Relaxed structures: Cd2Zn4S3Se3

One point defect at a time was put into Cd2Zn4S3Se3: S vacancy (site 3 of 3); S interstitial. The perfect cell has 48 atoms. Its lattice was held, and the atoms relaxed.

Cd2Zn4S3Se3 (P3m1), relaxed in r2SCAN+D4:
{"group": "P3m1", "cell": {"a": 3.974, "c": 19.917}, "sites": [["Cd", "1c", "2/3", "1/3", 0.1777], ["Cd", "1c", "2/3", "1/3", 0.8356], ["S", "1b", "1/3", "2/3", 0.6204], ["S", "1c", "2/3", "1/3", 0.3041], ["S", "1c", "2/3", "1/3", 0.962], ["Se", "1a", 0, 0, 0.4612], ["Se", "1a", 0, 0, 0.7767], ["Se", "1b", "1/3", "2/3", 0.1188], ["Zn", "1a", 0, 0, 0.3387], ["Zn", "1a", 0, 0, 0.6546], ["Zn", "1b", "1/3", "2/3", 0.5036], ["Zn", "1b", "1/3", "2/3", 0.9965]]}

A neutral S vacancy (site 3 of 3) in Cd2Zn4S3Se3 (P3m1), 48-atom cell, relaxed in HSE06:
47
Lattice="4.0157 -6.9554 0 -8.0315 0 0 0 0 -20.0378" pbc="T T T"
Se -0.009 -6.941 -17.671
Se -1.998 -3.496 -17.671
Se -0.005 -0.006 -17.659
Se 1.984 -3.494 -17.635
Cd -4.017 -4.642 -16.499
Cd -6.026 -1.162 -16.499
Cd -2.024 -1.171 -16.518
Cd -0.02 -4.652 -16.428
S -4.072 -4.676 -13.957
S -6.083 -1.193 -13.957
S -2.061 -1.193 -13.977
S -0.077 -4.684 -13.882
Zn -4.072 -2.354 -13.26
Zn 1.965 -5.846 -13.215
Zn -0.062 -2.335 -13.215
Zn -2.112 -5.859 -13.148
Se -4.071 -2.353 -10.806
Se -2.246 -5.936 -10.652
Se 1.961 -5.868 -10.735
Se -0.083 -2.327 -10.735
Zn -2.068 -3.584 -10.011
Zn 1.945 -3.517 -9.975
Zn -4.135 -0.003 -10.011
Zn -0.277 -0.163 -9.363
S 1.98 -3.497 -7.633
S -2.016 -3.419 -7.638
S -3.966 -0.041 -7.638
Zn 2.226 -6.004 -7.176
Zn -0.069 -2.03 -7.176
Zn -4.102 -2.371 -6.907
Zn -1.413 -5.455 -6.745
Se 2.127 -5.794 -4.644
Se 0.063 -2.221 -4.644
Se -3.946 -2.281 -4.457
Se -1.927 -5.752 -4.429
Cd 0.159 -4.548 -3.439
Cd -1.904 -1.102 -3.36
Cd -4 -4.603 -3.337
Cd -5.984 -1.167 -3.337
S 0.054 -4.609 -0.87
S -3.988 -4.625 -0.803
S -5.997 -1.145 -0.803
S -1.972 -1.141 -0.822
Zn -3.989 -6.943 -0.081
Zn 0.033 -6.925 -0.11
Zn -5.998 -3.466 -0.068
Zn -1.963 -3.469 -0.11

A neutral S vacancy (site 3 of 3) in Cd2Zn4S3Se3 (P3m1), 48-atom cell, relaxed in PBEsol:
47
Lattice="3.9634 -6.8648 0 -7.9268 0 0 0 0 -19.8341" pbc="T T T"
Se -0.01 -6.846 -17.506
Se -1.968 -3.455 -17.506
Se 1.945 -3.456 -17.458
Se -0.006 -0.006 -17.487
Cd -3.964 -4.578 -16.316
Cd -2.002 -1.159 -16.338
Cd -5.944 -1.148 -16.316
Cd -0.031 -4.597 -16.224
S -4.017 -4.615 -13.8
S -6.003 -1.175 -13.8
S -2.033 -1.177 -13.823
S -0.076 -4.623 -13.704
Zn 1.947 -5.772 -13.073
Zn -4.017 -2.322 -13.123
Zn -0.06 -2.297 -13.073
Zn -2.087 -5.784 -12.997
Se -4.016 -2.322 -10.696
Se 1.946 -5.799 -10.615
Se -0.084 -2.285 -10.615
Se -2.243 -5.874 -10.525
Zn -2.042 -3.544 -9.906
Zn 1.92 -3.471 -9.875
Zn -4.088 0 -9.906
Zn -0.284 -0.167 -9.215
S 1.95 -3.454 -7.559
S -1.99 -3.364 -7.567
S -3.905 -0.045 -7.567
Zn 2.219 -5.931 -7.145
Zn -0.062 -1.982 -7.145
Zn -4.047 -2.339 -6.846
Zn -1.382 -5.377 -6.677
Se 2.104 -5.717 -4.642
Se 0.067 -2.188 -4.642
Se -1.919 -5.687 -4.391
Se -3.877 -2.241 -4.426
Cd 0.155 -4.49 -3.426
Cd -3.965 -4.535 -3.293
Cd -5.908 -1.171 -3.293
Cd -1.855 -1.074 -3.319
S 0.054 -4.548 -0.878
S -3.94 -4.566 -0.786
S -5.921 -1.134 -0.786
S -1.947 -1.127 -0.811
Zn -3.938 -6.853 -0.086
Zn 0.03 -6.831 -0.126
Zn -5.925 -3.423 -0.069
Zn -1.934 -3.427 -0.126

A neutral S vacancy (site 3 of 3) in Cd2Zn4S3Se3 (P3m1), 48-atom cell, relaxed in r2SCAN:
47
Lattice="3.9901 -6.9111 0 -7.9803 0 0 0 0 -19.9891" pbc="T T T"
Se -0.008 -6.892 -17.643
Se -1.98 -3.476 -17.643
Se 1.968 -3.474 -17.601
Se -0.005 -0.006 -17.627
Cd -2.013 -1.165 -16.466
Cd -3.988 -4.61 -16.443
Cd -0.023 -4.623 -16.361
Cd -5.984 -1.153 -16.443
S -4.047 -4.648 -13.904
S -6.046 -1.185 -13.904
S -2.05 -1.186 -13.929
S -0.079 -4.656 -13.818
Zn 1.955 -5.812 -13.168
Zn -4.047 -2.339 -13.216
Zn -0.064 -2.316 -13.168
Zn -2.103 -5.824 -13.092
Se -4.046 -2.339 -10.778
Se 1.951 -5.836 -10.702
Se -0.086 -2.307 -10.702
Se -2.245 -5.906 -10.611
Zn -2.057 -3.566 -9.985
Zn 1.931 -3.495 -9.955
Zn -4.114 -0.002 -9.985
Zn -0.293 -0.172 -9.293
S 1.964 -3.476 -7.629
S -2.005 -3.394 -7.629
S -3.939 -0.044 -7.629
Zn 2.228 -5.978 -7.19
Zn -0.07 -1.997 -7.19
Zn -4.08 -2.358 -6.9
Zn -1.385 -5.41 -6.734
Se 2.122 -5.757 -4.674
Se 0.068 -2.2 -4.674
Se -3.913 -2.262 -4.468
Se -1.915 -5.716 -4.437
Cd 0.168 -4.513 -3.445
Cd -1.878 -1.087 -3.352
Cd -3.979 -4.571 -3.325
Cd -5.946 -1.165 -3.325
S 0.054 -4.579 -0.877
S -3.965 -4.597 -0.795
S -5.961 -1.14 -0.795
S -1.961 -1.135 -0.818
Zn -3.965 -6.9 -0.08
Zn 0.031 -6.879 -0.117
Zn -5.963 -3.446 -0.066
Zn -1.95 -3.449 -0.117

A neutral S vacancy (site 3 of 3) in Cd2Zn4S3Se3 (P3m1), 48-atom cell, relaxed in r2SCAN+D4:
47
Lattice="3.9742 -6.8835 0 -7.9484 0 0 0 0 -19.9171" pbc="T T T"
Se -0.008 -6.863 -17.584
Se -1.971 -3.463 -17.584
Se -0.005 -0.006 -17.564
Se 1.956 -3.462 -17.537
Cd -3.971 -4.59 -16.381
Cd -2.006 -1.161 -16.404
Cd -5.958 -1.148 -16.381
Cd -0.025 -4.607 -16.292
S -4.031 -4.63 -13.852
S -6.023 -1.18 -13.852
S -2.042 -1.182 -13.877
S -0.08 -4.638 -13.76
Zn -4.031 -2.33 -13.17
Zn 1.948 -5.79 -13.119
Zn -0.064 -2.306 -13.119
Zn -2.096 -5.802 -13.041
Se 1.947 -5.815 -10.662
Se -4.031 -2.33 -10.741
Se -0.085 -2.294 -10.662
Se -2.238 -5.884 -10.567
Zn -2.049 -3.549 -9.945
Zn 1.922 -3.482 -9.915
Zn -4.096 -0.005 -9.945
Zn -0.281 -0.165 -9.261
S 1.95 -3.466 -7.597
S -1.998 -3.374 -7.6
S -3.918 -0.048 -7.6
Zn 2.238 -5.969 -7.17
Zn -0.073 -1.965 -7.17
Zn -4.069 -2.352 -6.876
Zn -1.374 -5.385 -6.715
Se 2.113 -5.734 -4.667
Se 0.068 -2.191 -4.667
Se -3.894 -2.251 -4.451
Se -1.917 -5.699 -4.428
Cd 0.161 -4.499 -3.44
Cd -3.969 -4.553 -3.309
Cd -5.925 -1.165 -3.309
Cd -1.865 -1.08 -3.337
S 0.054 -4.561 -0.88
S -3.95 -4.579 -0.79
S -5.938 -1.136 -0.79
S -1.953 -1.131 -0.815
Zn -3.95 -6.872 -0.081
Zn 0.03 -6.85 -0.121
Zn -5.94 -3.432 -0.066
Zn -1.941 -3.437 -0.121

A neutral S interstitial in Cd2Zn4S3Se3 (P3m1), 48-atom cell, relaxed in HSE06:
49
Lattice="4.0157 -6.9554 0 -8.0315 0 0 0 0 -20.0378" pbc="T T T"
Zn -5.965 -3.443 -20.006
Zn -3.808 -6.885 -19.94
Zn -0.105 -6.726 -19.836
Se -2.005 -3.377 -17.704
Se -5.997 -3.46 -17.559
Se -3.941 -6.862 -17.483
Se -0.117 -6.826 -17.405
Cd -2.025 -1.058 -16.544
Cd -3.924 -4.524 -16.417
Cd -0.055 -4.466 -16.403
Cd -6.055 -1.192 -16.33
S -1.974 -1.119 -13.981
S -3.971 -4.581 -13.904
S 0.028 -4.57 -13.893
S -5.991 -1.127 -13.836
Zn 2.045 -5.769 -13.271
Zn -1.97 -5.746 -13.222
Zn -3.95 -2.266 -13.223
Zn 0.006 -2.259 -13.213
Se -1.958 -5.767 -10.766
Se 2.06 -5.791 -10.813
Se -3.942 -2.288 -10.774
Se 0.037 -2.279 -10.768
Zn -5.969 -3.465 -10.034
Zn -3.962 -6.92 -9.928
Zn 0.05 -6.924 -9.94
Zn -1.946 -3.462 -9.922
S -5.958 -3.492 -7.708
S -3.947 -6.94 -7.584
S 0.059 -6.946 -7.598
S -1.927 -3.472 -7.584
Zn 2.07 -5.763 -6.95
Zn -3.989 -2.338 -7.006
Zn 0.115 -2.329 -6.972
Zn -1.936 -5.786 -6.892
Se -3.982 -2.4 -4.585
Se 2.03 -5.711 -4.501
Se 0.342 -2.361 -4.536
Se -1.951 -5.787 -4.411
Cd -1.804 -1.2 -3.909
Cd -3.979 -4.656 -3.27
Cd 0.018 -4.596 -3.255
Cd -5.775 -1.116 -3.212
S -2.458 -1.92 -1.588
S -4.067 -4.721 -0.741
S 0.058 -4.573 -0.73
S -5.936 -1.109 -0.677
Zn -2.032 -3.699 -0.134
S -1.987 -0.682 -0.024

A neutral S interstitial in Cd2Zn4S3Se3 (P3m1), 48-atom cell, relaxed in PBEsol:
49
Lattice="3.9634 -6.8648 0 -7.9268 0 0 0 0 -19.8341" pbc="T T T"
Zn -3.796 -6.777 -19.755
Zn -5.917 -3.359 -19.807
S -1.985 -0.731 -19.818
Zn -0.108 -6.601 -19.608
Se -1.998 -3.323 -17.548
Se 1.998 -3.463 -17.389
Se -3.939 -6.783 -17.323
Se -0.182 -6.733 -17.211
Cd -2.058 -1.045 -16.352
Cd -3.857 -4.477 -16.228
Cd -0.092 -4.391 -16.206
Cd -6.041 -1.226 -16.16
S -1.953 -1.114 -13.827
S -3.923 -4.532 -13.745
S 0.024 -4.517 -13.727
S -5.919 -1.122 -13.688
Zn -1.949 -5.683 -13.088
Zn 2.015 -5.704 -13.137
Zn -3.905 -2.245 -13.089
Zn 0.002 -2.235 -13.073
Se -1.929 -5.703 -10.657
Se 2.038 -5.727 -10.704
Se -3.878 -2.266 -10.665
Se 0.044 -2.255 -10.656
Zn -5.881 -3.428 -9.94
Zn -3.906 -6.836 -9.816
Zn 0.054 -6.841 -9.835
Zn -1.908 -3.429 -9.816
S -5.861 -3.454 -7.64
S -3.883 -6.859 -7.5
S 0.072 -6.864 -7.521
S -1.878 -3.438 -7.503
Zn -3.918 -2.317 -6.957
Zn 2.059 -5.694 -6.887
Zn 0.131 -2.308 -6.903
Zn -1.893 -5.722 -6.822
Se -3.824 -2.363 -4.563
Se 1.975 -5.63 -4.471
Se 0.489 -2.343 -4.502
Se -1.95 -5.726 -4.371
Cd -1.628 -1.177 -3.897
Cd -3.958 -4.584 -3.233
Cd -0.023 -4.516 -3.214
Cd -5.546 -1.087 -3.132
S -2.526 -1.833 -1.663
S -4.054 -4.632 -0.732
S 0.03 -4.476 -0.716
S -5.867 -1.062 -0.646
Zn -2.043 -3.584 -0.183

A neutral S interstitial in Cd2Zn4S3Se3 (P3m1), 48-atom cell, relaxed in r2SCAN:
49
Lattice="3.9901 -6.9111 0 -7.9803 0 0 0 0 -19.9891" pbc="T T T"
Zn -5.943 -3.414 -19.956
Zn -3.802 -6.842 -19.885
Zn -0.114 -6.677 -19.771
Se -2.006 -3.345 -17.683
Se -5.969 -3.461 -17.528
Se -3.926 -6.819 -17.444
Se -0.142 -6.779 -17.357
Cd -2.03 -1.047 -16.485
Cd -3.895 -4.49 -16.358
Cd -0.083 -4.424 -16.341
Cd -6.036 -1.211 -16.276
S -3.945 -4.557 -13.852
S -1.96 -1.117 -13.931
S 0.029 -4.545 -13.838
S -5.951 -1.125 -13.786
Zn -1.957 -5.715 -13.179
Zn 2.033 -5.738 -13.23
Zn -3.923 -2.256 -13.179
Zn 0.008 -2.248 -13.167
Se 2.05 -5.759 -10.786
Se -1.942 -5.735 -10.738
Se -3.909 -2.276 -10.746
Se 0.041 -2.266 -10.739
Zn -5.926 -3.446 -10.016
Zn -3.934 -6.878 -9.898
Zn 0.053 -6.882 -9.914
Zn -1.925 -3.445 -9.896
S -5.911 -3.472 -7.705
S -3.917 -6.898 -7.569
S 0.065 -6.904 -7.588
S -1.902 -3.455 -7.572
Zn -3.955 -2.327 -7.01
Zn 0.125 -2.319 -6.962
Zn -1.916 -5.753 -6.877
Zn 2.063 -5.726 -6.943
Se -3.917 -2.392 -4.608
Se 1.999 -5.652 -4.512
Se 0.394 -2.341 -4.544
Se -1.945 -5.759 -4.412
Cd -1.743 -1.174 -3.936
Cd -3.963 -4.626 -3.253
Cd -0.006 -4.544 -3.236
Cd -5.668 -1.112 -3.183
S -2.463 -1.892 -1.635
S -4.062 -4.689 -0.729
S 0.041 -4.536 -0.715
S -5.909 -1.097 -0.659
Zn -2.041 -3.655 -0.156
S -1.988 -0.694 -0.027

A neutral S interstitial in Cd2Zn4S3Se3 (P3m1), 48-atom cell, relaxed in r2SCAN+D4:
49
Lattice="3.9742 -6.8835 0 -7.9484 0 0 0 0 -19.9171" pbc="T T T"
Zn -5.927 -3.394 -19.887
Zn -3.796 -6.815 -19.818
Zn -0.121 -6.644 -19.693
Se -2.005 -3.325 -17.623
Se -5.945 -3.469 -17.467
Se -3.916 -6.8 -17.385
Se -0.162 -6.749 -17.289
Cd -2.037 -1.036 -16.422
Cd -3.871 -4.482 -16.293
Cd -0.094 -4.399 -16.276
Cd -6.025 -1.231 -16.216
S -1.952 -1.115 -13.881
S -3.929 -4.542 -13.798
S 0.029 -4.528 -13.783
S -5.927 -1.123 -13.735
Zn 2.024 -5.718 -13.184
Zn -1.949 -5.695 -13.132
Zn -3.908 -2.248 -13.132
Zn 0.007 -2.239 -13.119
Se -1.934 -5.715 -10.699
Se 2.043 -5.738 -10.749
Se -3.89 -2.269 -10.707
Se 0.041 -2.256 -10.7
Zn -5.901 -3.433 -9.984
Zn 0.054 -6.855 -9.877
Zn -3.918 -6.85 -9.858
Zn -1.914 -3.434 -9.858
S -5.884 -3.458 -7.681
S 0.067 -6.876 -7.559
S -3.899 -6.871 -7.537
S -1.887 -3.443 -7.543
Zn -3.935 -2.319 -6.993
Zn -1.905 -5.731 -6.85
Zn 2.057 -5.702 -6.919
Zn 0.129 -2.311 -6.936
Se -3.87 -2.386 -4.601
Se 1.98 -5.62 -4.497
Se 0.43 -2.329 -4.527
Se -1.94 -5.743 -4.395
Cd -1.7 -1.16 -3.932
Cd -3.953 -4.609 -3.24
Cd -0.021 -4.514 -3.219
Cd -5.598 -1.109 -3.162
S -2.476 -1.867 -1.652
S -4.055 -4.666 -0.726
S 0.031 -4.509 -0.71
S -5.89 -1.089 -0.653
Zn -2.045 -3.623 -0.163
S -1.99 -0.701 -0.023
